Computed properties of Nd2FeRhO6 (P4/mmm)

This crystal was modelled from Nd2FeCoO6 (P4/mmm; itself made from NdCoO3 by substitution) by replacing Co by Rh.

VASP relaxed the cell in PBEsol, with PBE PAW potentials (O, Fe, Rh_pv, Nd), a 520 eV cutoff, Gaussian smearing of 0.1 eV. A copy was also relaxed with the machine-learned potential PET-OMat-S.

Computing times, on virtual CPUs of a shared Intel Xeon server
Method | k-points | One run
PBEsol (VASP) | 8×8×4 | 3.3 min on 8 CPUs
PET-OMat-S | n/a | under 1 s on 1 CPU
One run is the wall time to compute the 10-atom cell from scratch, at fixed geometry with those k-points, plus any analysis of its bands, orbitals and charges, which differs between methods.

A machine-learned potential finds that this structure, once disturbed, distorts and gains at least 225 meV per atom. PBEsol often misses the gap of magnetic compounds like this one. PBEsol: Without U the 4f levels lie too near the Fermi level. The density of states is a broadened average over interpolated bands, and can be 20% or more from the value at the Fermi level itself. The spins were started parallel, and another order may lie lower.

Property | PBEsol | PET-OMat-S
Formation energy (eV/atom) | −2.122 | n/a
Spin moment per atom (μB) | 0.98 | n/a
Volume per atom (Å³) | 11.39 | 12.22
Density of states at E_F (states/eV per atom) | 1.86 | n/a

It has no band gap in PBEsol, and the states at the Fermi level are mainly Nd f.

At 0 K, PET-OMat-S finds it unstable, with imaginary vibration at the zone centre (down to 261i cm⁻¹).

The crystal is tetragonal (P4/mmm). Its primitive cell in POSCAR format:
Nd2FeRhO6
1.0
3.8689 0 0
0 3.8689 0
0 0 7.6063
O Fe Rh Nd
6 1 1 2
Direct
0.5 0.5 0.7438
0 0.5 0
0.5 0 0
0.5 0.5 0.2562
0 0.5 0.5
0.5 0 0.5
0.5 0.5 0.5
0.5 0.5 0
0 0 0.7466
0 0 0.2534